Tetragonal TiInN2 from first principles

TiInN2 was modelled from TiN (Fm-3m) by replacing 50% of the Ti by Hf in an ordered pattern, then replacing Hf by In.

How was it computed?
LDA: plane-wave DFT (VASP), gave the structure
PET-OMat-S: machine-learned potential, relaxed for itself
r2SCAN: meta-GGA DFT (our DFT code), relaxed for itself
PBEsol: plane-wave DFT (our DFT code), relaxed for itself

Computing times, on virtual CPUs of a shared Intel Xeon (Granite Rapids) server
Method | k-points | One run
LDA (VASP) | 12×12×8 | not given
PBEsol (our DFT code) | 12×12×8 | 8 s on 1 CPU
r2SCAN (our DFT code) | 12×12×8 | 14 s on 1 CPU
PET-OMat-S | n/a | under 1 s on 1 CPU
One run is the wall time to compute the 4-atom cell from scratch, at fixed geometry with those k-points, plus any analysis of its bands, orbitals and charges, which differs between methods.

The Fermi velocity is from interpolated bands, which at times puts it 10 to 20% too low. The density of states is a broadened average over interpolated bands, and can be 20% or more from the value at the Fermi level itself.

Where are the atoms?
{"space_group": "P4/mmm (No. 123)", "abc_angstrom": [3.094, 3.094, 4.535], "angles": [90, 90, 90], "sites": [["N", "1b", 0, 0, 0.5], ["N", "1c", 0.5, 0.5, 0], ["In", "1a", 0, 0, 0], ["Ti", "1d", 0.5, 0.5, 0.5]]}

What does the calculation predict?
Property | LDA | PET-OMat-S | r2SCAN | PBEsol
Formation energy (eV/atom) | −0.772 | −0.459 | −0.624 | −0.547
Volume per atom (Å³) | 10.85 | 11.47 | 11.22 | 11.09
Bulk modulus (GPa) | 233 | 191 | 222 | 216
Density of states at E_F (states/eV per atom) | 0.42 | n/a | 0.44 | 0.43
Shear modulus (GPa) | 113 | 91 | 114 | 107
Debye temperature from elasticity (K) | 589 | 535 | 596 | 576
Highest phonon at Γ (cm⁻¹) | n/a | 507 | n/a | 524
Mean Fermi velocity (10⁵ m/s) | 4.5 | n/a | 4.3 | 4.5

It has no band gap in LDA, and the states at the Fermi level are mainly Ti d.

What is known of its stability?
At 0 K, LDA in our DFT code finds no imaginary vibration at the zone centre, though local-orbital RPBE in the program SIESTA finds it unstable, with imaginary vibration at the zone centre (down to 149i cm⁻¹).